Relaxed structures: BeHgZnS3

In BeHgZnS3, one S atom in 15 (next to 2 Be) was replaced by P, As or Sb. All runs used one cell of 30 atoms, in which the atoms and the lattice relaxed.

BeHgZnS3 (Imm2), relaxed in HSE06:
{"group": "Imm2", "cell": {"a": 3.75, "b": 3.758, "c": 16.72}, "sites": [["Be", "2a", 0, 0, 0.0054], ["Hg", "2a", 0, 0, 0.3392], ["S", "2b", 0, 0.5, 0.0715], ["S", "2b", 0, 0.5, 0.4406], ["S", "2b", 0, 0.5, 0.7377], ["Zn", "2a", 0, 0, 0.6555]]}

BeHgZnS3 (Imm2), relaxed in r2SCAN+D3(BJ)-ATM:
{"group": "Imm2", "cell": {"a": 3.722, "b": 3.732, "c": 16.717}, "sites": [["Be", "2a", 0, 0, 0.006], ["Hg", "2a", 0, 0, 0.3389], ["S", "2b", 0, 0.5, 0.0724], ["S", "2b", 0, 0.5, 0.4412], ["S", "2b", 0, 0.5, 0.7363], ["Zn", "2a", 0, 0, 0.6554]]}

BeHgZnS3 (Imm2), relaxed in PBEsol0:
{"group": "Imm2", "cell": {"a": 3.716, "b": 3.725, "c": 16.528}, "sites": [["Be", "2a", 0, 0, 0.0054], ["Hg", "2a", 0, 0, 0.339], ["S", "2b", 0, 0.5, 0.072], ["S", "2b", 0, 0.5, 0.4402], ["S", "2b", 0, 0.5, 0.7377], ["Zn", "2a", 0, 0, 0.6557]]}

P substituting for S (next to 2 Be) in BeHgZnS3 (Imm2), 1 in 15, spin-polarized, relaxed in HSE06:
30
Lattice="-3.7123 -7.5313 0 7.4225 -3.7645 0 -1.8551 5.6479 8.4305" pbc="T T T"
Be -3.716 -7.46 0.108
Be -0.011 -7.535 0.082
Be 3.721 -7.526 0.082
Be 0.004 -3.837 0.108
Be 3.711 -3.765 0.082
S -1.851 -7.513 1.224
S 1.855 -7.531 1.2
S -1.862 -3.783 1.224
S 1.871 -3.791 1.214
S 5.551 -3.739 1.214
Zn 1.864 -5.654 2.622
Zn -1.856 -5.648 2.635
Zn -1.846 -1.877 2.6
Zn 1.845 -1.888 2.6
Zn 5.558 -1.876 2.622
S 0.003 -5.644 4.013
S 3.727 -5.648 4.003
S 0 -1.883 4.011
S 3.695 -1.882 4.003
S -0.003 1.879 4.013
Hg -3.929 -3.758 5.702
Hg -0.057 -3.771 5.709
Hg 3.711 -3.765 5.701
Hg 0.057 0.005 5.709
Hg 3.929 -0.007 5.702
S -1.938 -3.77 7.407
S 1.836 -3.729 7.414
S -1.837 -0.037 7.414
S 1.938 0.005 7.407
P -1.855 3.765 7.557

P substituting for S (next to 2 Be) in BeHgZnS3 (Imm2), 1 in 15, spin-polarized, relaxed in PBEsol:
30
Lattice="-3.6884 -7.4594 0 7.3681 -3.7254 0 -1.8399 5.5924 8.3601" pbc="T T T"
Be -0.007 -7.47 0.085
Be -3.691 -7.387 0.103
Be 3.685 -7.443 0.085
Be 0.001 -3.801 0.103
Be 3.683 -3.727 0.087
S 1.839 -7.457 1.206
S -1.839 -7.442 1.218
S 1.853 -3.754 1.214
S -1.851 -3.747 1.218
S 5.514 -3.7 1.214
Zn -1.845 -5.594 2.608
Zn 1.85 -5.598 2.608
Zn -1.829 -1.86 2.572
Zn 1.828 -1.869 2.572
Zn 5.517 -1.856 2.608
S -0.003 -5.604 3.966
S 3.706 -5.601 3.953
S -0.001 -1.864 3.961
S 3.66 -1.853 3.953
S 0.001 1.875 3.966
Hg -0.05 -3.744 5.65
Hg 3.683 -3.727 5.638
Hg 0.048 0.015 5.65
Hg -3.908 -3.715 5.678
Hg 3.906 -0.014 5.678
S -1.901 -3.737 7.352
S 1.826 -3.687 7.353
S -1.827 -0.042 7.353
S 1.899 0.008 7.352
P -1.841 3.728 7.497

P substituting for S (next to 2 Be) in BeHgZnS3 (Imm2), 1 in 15, spin-polarized, relaxed in r2SCAN:
30
Lattice="-3.7088 -7.5034 0 7.4129 -3.7494 0 -1.8521 5.6264 8.4445" pbc="T T T"
Be -0.008 -7.509 0.091
Be 3.711 -7.495 0.091
Be -3.713 -7.433 0.11
Be 0.003 -3.821 0.11
Be 3.706 -3.75 0.094
S -1.849 -7.486 1.237
S 1.852 -7.502 1.222
S -1.86 -3.769 1.237
S 1.867 -3.776 1.232
S 5.545 -3.725 1.232
Zn -1.855 -5.627 2.635
Zn 1.862 -5.632 2.631
Zn -1.842 -1.872 2.601
Zn 1.841 -1.879 2.601
Zn 5.55 -1.868 2.631
S -0.001 -5.633 3.997
S 3.726 -5.632 3.987
S 0 -1.876 3.992
S 3.685 -1.868 3.987
S 0 1.882 3.997
Hg -0.058 -3.764 5.705
Hg 3.706 -3.75 5.698
Hg -3.936 -3.738 5.725
Hg 0.057 0.013 5.705
Hg 3.935 -0.013 5.725
S -1.919 -3.758 7.428
S 1.834 -3.712 7.429
S -1.835 -0.039 7.429
S 1.919 0.007 7.428
P -1.853 3.751 7.567

P substituting for S (next to 2 Be) in BeHgZnS3 (Imm2), 1 in 15, spin-polarized, relaxed in PBEsol0:
30
Lattice="-3.6753 -7.4635 0 7.347 -3.7299 0 -1.8358 5.5967 8.3395" pbc="T T T"
Be -0.013 -7.47 0.08
Be 3.684 -7.455 0.08
Be -3.679 -7.39 0.108
Be 0.003 -3.805 0.108
Be 3.673 -3.731 0.077
S 1.835 -7.462 1.195
S -1.833 -7.444 1.221
S -1.843 -3.75 1.221
S 1.853 -3.758 1.209
S 5.494 -3.704 1.209
Zn -1.838 -5.597 2.613
Zn 1.844 -5.604 2.597
Zn -1.826 -1.859 2.572
Zn 1.826 -1.872 2.572
Zn 5.502 -1.858 2.597
S 0.003 -5.591 3.972
S 3.689 -5.596 3.959
S 0 -1.866 3.968
S 3.657 -1.865 3.959
S -0.004 1.859 3.972
Hg -3.892 -3.724 5.632
Hg -0.059 -3.733 5.647
Hg 3.673 -3.731 5.635
Hg 0.058 0.001 5.647
Hg 3.892 -0.007 5.632
S -1.927 -3.737 7.317
S 1.816 -3.693 7.325
S -1.817 -0.038 7.325
S 1.927 0.005 7.317
P -1.836 3.731 7.475

As substituting for S (next to 2 Be) in BeHgZnS3 (Imm2), 1 in 15, spin-polarized, relaxed in HSE06:
30
Lattice="-3.7127 -7.5636 0 7.4245 -3.7813 0 -1.8559 5.6725 8.4611" pbc="T T T"
Be -0.011 -7.584 0.089
Be 3.723 -7.542 0.089
Be -3.713 -7.42 0.132
Be 0 -3.926 0.132
Be 3.712 -3.782 0.08
S 1.856 -7.563 1.216
S -1.848 -7.542 1.243
S -1.865 -3.804 1.243
S 1.87 -3.818 1.222
S 5.554 -3.745 1.222
Zn -1.856 -5.673 2.649
Zn 1.871 -5.679 2.632
Zn -1.832 -1.876 2.604
Zn 1.832 -1.905 2.604
Zn 5.553 -1.884 2.632
S 3.739 -5.651 4.004
S 0.004 -5.634 4.02
S 0 -1.891 4.036
S 3.685 -1.912 4.004
S -0.005 1.852 4.02
Hg -3.902 -3.781 5.651
Hg -0.07 -3.779 5.746
Hg 3.712 -3.782 5.726
Hg 0.07 -0.003 5.746
Hg 3.902 -0.001 5.651
S -1.946 -3.793 7.442
S 1.84 -3.714 7.446
S -1.84 -0.068 7.446
S 1.946 0.011 7.442
As -1.856 3.782 7.596

As substituting for S (next to 2 Be) in BeHgZnS3 (Imm2), 1 in 15, spin-polarized, relaxed in PBEsol:
30
Lattice="-3.6834 -7.4943 0 7.3584 -3.743 0 -1.8375 5.6186 8.3961" pbc="T T T"
Be 3.675 -11.086 0.131
Be -0.01 -7.521 0.092
Be 3.683 -7.462 0.092
Be -0.002 -3.897 0.131
Be 3.678 -3.745 0.085
S -1.835 -7.471 1.239
S 1.837 -7.492 1.221
S -1.85 -3.769 1.239
S 1.85 -3.783 1.223
S 5.506 -3.706 1.223
Zn -1.843 -5.62 2.627
Zn 1.853 -5.627 2.618
Zn -1.811 -1.86 2.576
Zn 1.81 -1.886 2.576
Zn 5.504 -1.863 2.618
S 0.001 -5.594 3.977
S 3.712 -5.602 3.955
S -0.001 -1.873 3.989
S 3.645 -1.888 3.955
S -0.002 1.848 3.977
Hg -3.883 -3.733 5.623
Hg 3.881 -0.013 5.623
Hg -0.069 -3.752 5.69
Hg 3.678 -3.745 5.669
Hg 0.068 0.006 5.69
S -1.919 -3.761 7.391
S 1.823 -3.671 7.387
S -1.825 -0.076 7.387
S 1.917 0.014 7.391
As -1.838 3.745 7.553

As substituting for S (next to 2 Be) in BeHgZnS3 (Imm2), 1 in 15, spin-polarized, relaxed in r2SCAN:
30
Lattice="-3.7076 -7.537 0 7.4095 -3.7657 0 -1.8509 5.6513 8.4797" pbc="T T T"
Be -0.01 -7.558 0.098
Be 3.71 -7.512 0.098
Be -3.708 -7.392 0.136
Be -0.001 -3.913 0.136
Be 3.704 -3.767 0.093
S 1.85 -7.535 1.238
S 1.864 -3.804 1.241
S 5.544 -3.73 1.241
S -1.847 -7.515 1.257
S -1.862 -3.79 1.257
Zn 1.866 -5.659 2.642
Zn -1.827 -1.871 2.606
Zn 1.826 -1.897 2.606
Zn 5.542 -1.875 2.642
Zn -1.854 -5.652 2.651
S 0 -5.624 4.006
S 3.735 -5.634 3.989
S -0.001 -1.884 4.02
S 3.673 -1.9 3.989
S -0.002 1.856 4.006
Hg -3.909 -3.759 5.674
Hg -0.076 -3.772 5.744
Hg 3.704 -3.767 5.728
Hg 0.075 0.004 5.744
Hg 3.907 -0.008 5.674
S -1.932 -3.781 7.468
S 1.834 -3.696 7.465
S -1.835 -0.072 7.465
S 1.931 0.013 7.468
As -1.852 3.767 7.613

As substituting for S (next to 2 Be) in BeHgZnS3 (Imm2), 1 in 15, spin-polarized, relaxed in PBEsol0:
30
Lattice="-3.6756 -7.4943 0 7.3478 -3.7455 0 -1.8361 5.6199 8.3681" pbc="T T T"
Be -0.014 -7.517 0.086
Be 3.685 -7.47 0.086
Be -3.676 -7.351 0.132
Be 0 -3.89 0.132
Be 3.674 -3.746 0.074
S -1.83 -7.471 1.24
S 1.836 -7.493 1.21
S -1.846 -3.77 1.24
S 1.852 -3.784 1.217
S 5.495 -3.708 1.217
Zn -1.838 -5.621 2.627
Zn 1.85 -5.628 2.607
Zn -1.812 -1.858 2.575
Zn 1.811 -1.889 2.575
Zn 5.497 -1.864 2.607
S 0.005 -5.582 3.98
S 3.701 -5.597 3.96
S 0 -1.873 3.991
S 3.646 -1.895 3.96
S -0.006 1.835 3.98
Hg -3.864 -3.741 5.583
Hg 3.864 -0.006 5.583
Hg -0.07 -3.742 5.681
Hg 3.674 -3.746 5.66
Hg 0.069 -0.005 5.681
S -1.935 -3.758 7.348
S 1.935 0.011 7.348
S 1.819 -3.677 7.355
S -1.82 -0.069 7.355
As -1.836 3.746 7.512

Sb substituting for S (next to 2 Be) in BeHgZnS3 (Imm2), 1 in 15, spin-polarized, relaxed in HSE06:
30
Lattice="-3.7114 -7.6251 0 7.4227 -3.8125 0 -1.8556 5.7188 8.5365" pbc="T T T"
Be -0.009 -7.678 0.112
Be 3.721 -7.572 0.112
Be 3.711 -3.813 0.09
Be 3.716 -11.182 0.172
Be -0.005 -4.068 0.172
S 1.864 -3.868 1.246
S 5.558 -3.757 1.246
S -1.842 -7.598 1.283
S 1.856 -7.625 1.261
S -1.869 -3.84 1.283
Zn -1.801 -1.874 2.619
Zn 1.801 -1.938 2.619
Zn -1.856 -5.719 2.674
Zn 1.88 -5.723 2.661
Zn 5.543 -1.903 2.661
S 0.002 -5.611 4.043
S 3.763 -5.64 4.014
S 3.659 -1.985 4.014
S -0.002 1.799 4.043
S 0 -1.906 4.097
Hg -3.845 -3.809 5.535
Hg 3.845 -0.003 5.535
Hg -0.094 -3.795 5.833
Hg 3.711 -3.813 5.809
Hg 0.094 -0.017 5.833
S -1.955 -3.836 7.537
S 1.84 -3.684 7.531
S -1.84 -0.129 7.531
S 1.955 0.023 7.537
Sb -1.856 3.813 7.607

Sb substituting for S (next to 2 Be) in BeHgZnS3 (Imm2), 1 in 15, spin-polarized, relaxed in PBEsol:
30
Lattice="-3.6779 -7.5588 0 7.3499 -3.7765 0 -1.836 5.6677 8.4732" pbc="T T T"
Be -0.008 -7.619 0.116
Be 3.679 -7.495 0.116
Be 3.674 -3.778 0.095
Be 3.68 -11.069 0.174
Be -0.009 -4.045 0.174
S 1.842 -3.836 1.246
S 5.506 -3.719 1.246
S 1.835 -7.557 1.267
S -1.827 -7.531 1.282
S -1.852 -3.807 1.282
Zn 1.86 -5.674 2.647
Zn -1.778 -1.857 2.59
Zn 1.777 -1.922 2.59
Zn 5.489 -1.882 2.647
Zn -1.84 -5.669 2.654
S -0.001 -5.564 4.001
S 3.733 -5.59 3.966
S 3.616 -1.965 3.966
S 0 1.785 4.001
S -0.001 -1.889 4.051
Hg -3.814 -3.771 5.503
Hg 3.812 -0.007 5.503
Hg -0.098 -3.764 5.781
Hg 3.674 -3.778 5.751
Hg 0.097 -0.015 5.781
S -1.939 -3.806 7.488
S 1.82 -3.64 7.473
S -1.821 -0.139 7.473
S 1.938 0.027 7.488
Sb -1.837 3.778 7.566

Sb substituting for S (next to 2 Be) in BeHgZnS3 (Imm2), 1 in 15, spin-polarized, relaxed in r2SCAN:
30
Lattice="-3.7052 -7.6019 0 7.4063 -3.799 0 -1.8506 5.7005 8.5595" pbc="T T T"
Be -0.008 -7.657 0.123
Be 3.708 -7.544 0.123
Be 3.703 -3.8 0.103
Be 3.707 -11.14 0.176
Be -0.007 -4.061 0.176
S -1.841 -7.575 1.3
S 1.85 -7.601 1.287
S 1.856 -3.856 1.265
S -1.865 -3.827 1.3
S 5.55 -3.744 1.265
Zn -1.794 -1.869 2.622
Zn 1.793 -1.932 2.622
Zn -1.853 -5.701 2.678
Zn 1.874 -5.704 2.672
Zn 5.532 -1.896 2.672
S -0.002 -5.597 4.031
S 3.759 -5.621 3.998
S 3.647 -1.979 3.998
S 0.001 1.796 4.031
S 0 -1.9 4.084
Hg -3.847 -3.791 5.552
Hg 3.846 -0.009 5.552
Hg -0.107 -3.787 5.837
Hg 3.703 -3.8 5.816
Hg 0.106 -0.014 5.837
S -1.946 -3.827 7.571
S 1.832 -3.664 7.554
S -1.833 -0.137 7.554
S 1.945 0.026 7.571
Sb -1.851 3.8 7.622

Sb substituting for S (next to 2 Be) in BeHgZnS3 (Imm2), 1 in 15, spin-polarized, relaxed in r2SCAN+D3(BJ)-ATM:
30
Lattice="-3.6868 -7.5679 0 7.3697 -3.7821 0 -1.8415 5.675 8.5346" pbc="T T T"
Be -0.007 -7.625 0.124
Be 3.69 -7.509 0.124
Be 3.684 -3.783 0.103
Be 3.689 -11.089 0.175
Be -0.007 -4.044 0.175
S 1.841 -7.567 1.282
S -1.832 -7.541 1.295
S -1.856 -3.81 1.295
S 1.847 -3.84 1.26
S 5.522 -3.726 1.26
Zn -1.782 -1.86 2.61
Zn 1.782 -1.924 2.61
Zn -1.844 -5.676 2.67
Zn 1.865 -5.68 2.665
Zn 5.504 -1.886 2.665
S -0.001 -5.571 4.021
S 3.743 -5.595 3.986
S 3.626 -1.971 3.986
S 0 1.787 4.021
S 0 -1.892 4.073
Hg -3.823 -3.773 5.538
Hg 3.822 -0.011 5.538
Hg -0.106 -3.77 5.821
Hg 3.684 -3.783 5.798
Hg 0.105 -0.014 5.821
S 1.823 -3.646 7.533
S -1.824 -0.138 7.533
S -1.937 -3.81 7.55
S 1.937 0.027 7.55
Sb -1.842 3.783 7.601

Sb substituting for S (next to 2 Be) in BeHgZnS3 (Imm2), 1 in 15, spin-polarized, relaxed in PBEsol0:
30
Lattice="-3.675 -7.5555 0 7.3491 -3.7774 0 -1.8371 5.6664 8.4349" pbc="T T T"
Be -0.011 -7.611 0.108
Be 3.685 -7.5 0.108
Be 3.674 -3.778 0.083
Be 3.68 -11.082 0.172
Be -0.006 -4.029 0.172
S 1.848 -3.836 1.239
S 5.501 -3.719 1.239
S 1.837 -7.555 1.253
S -1.822 -7.529 1.278
S -1.853 -3.804 1.278
Zn -1.838 -5.667 2.648
Zn 1.861 -5.674 2.636
Zn -1.783 -1.855 2.586
Zn 1.783 -1.923 2.586
Zn 5.488 -1.881 2.636
S 0.002 -5.56 3.999
S 3.728 -5.59 3.969
S 3.621 -1.965 3.969
S 0 -1.889 4.046
S -0.003 1.782 3.999
Hg -3.787 -3.775 5.472
Hg 3.787 -0.003 5.472
Hg 3.674 -3.778 5.733
Hg -0.083 -3.758 5.758
Hg 0.083 -0.02 5.758
S -1.94 -3.802 7.431
S 1.823 -3.648 7.433
S -1.823 -0.129 7.433
S 1.94 0.024 7.431
Sb -1.837 3.778 7.511
